Crystal record: Sc2Ag2Ti2Se7S (Cm)

Sc2Ag2Ti2Se7S was derived from ScAgTiS4 (Imma) by replacing 87.5% of the S by Se in an ordered pattern.

How was it computed?
VASP relaxed the cell in r2SCAN, with PBE PAW potentials (S, Sc_sv, Ti_sv, Se, Ag), a 450 eV cutoff, Gaussian smearing of 0.02 eV. That geometry also served for the hybrid HSE06 (VASP). A copy was also relaxed with PBEsol (VASP).

Computing times, on virtual CPUs of a shared AMD EPYC server
Method | k-points | One run
r2SCAN (VASP) | 5×5×5 | not given
r2SCAN (GPAW) | 5×5×5 | 22 min on 8 CPUs
PBEsol (VASP) | 5×5×5 | not given
TM (VASP) | 5×5×5 | not given
B1WC (VASP) | 2×2×2 | not given
HSE06 (VASP) | 2×2×2 | not given
One run is the wall time to compute the 14-atom cell from scratch, at fixed geometry with those k-points, plus any analysis of its bands, orbitals and charges, which differs between methods. Semilocal runs correct the energies, forces and stresses of B1WC (VASP) and HSE06 (VASP) for a coarse k-mesh, and a single run's time leaves them out.

The formation energy's elemental references include the S8 molecule. The HSE06 k-mesh is coarse, which can put its gap about 0.1 eV off.

Where are the atoms?
data_Sc2Ag2Ti2Se7S
_symmetry_space_group_name_H-M 'Cm'
_symmetry_Int_Tables_number 8
_cell_length_a 13.447
_cell_length_b 7.577
_cell_length_c 7.881
_cell_angle_alpha 90
_cell_angle_beta 125.44
_cell_angle_gamma 90
loop_
_atom_site_label
_atom_site_fract_x
_atom_site_fract_y
_atom_site_fract_z
Se1 0.7512 0 0.2273
Se2 0.2458 0 0.7709
S1 0.7582 0 0.798
Se3 0.2431 0 0.2119
Se4 0.4837 0.258 0.2306
Se5 0.0165 0.2388 0.763
Sc1 0.9993 0 0.4952
Sc2 0.9952 0 0.993
Ti1 0.2499 0.2544 0.9963
Ag1 0.3666 0 0.6101
Ag2 0.6403 0 0.4138

What does the calculation predict?
Method | Band gap (eV) | Formation energy (eV/atom) | Volume per atom (Å³)
r2SCAN | 0.00 | −1.299 | 23.37
HSE06 | 0.38 | n/a | n/a
PBEsol | 0.00 | −1.101 | 22.52

It has no band gap in r2SCAN.

What is known of its stability?
At 0 K, the machine-learned potential PET-OMAD-S finds no imaginary vibration at the zone centre. Its r2SCAN energy of mixing from ScAgTiS4 and ScAgTiSe4 in the Imma structure is +4 meV/atom.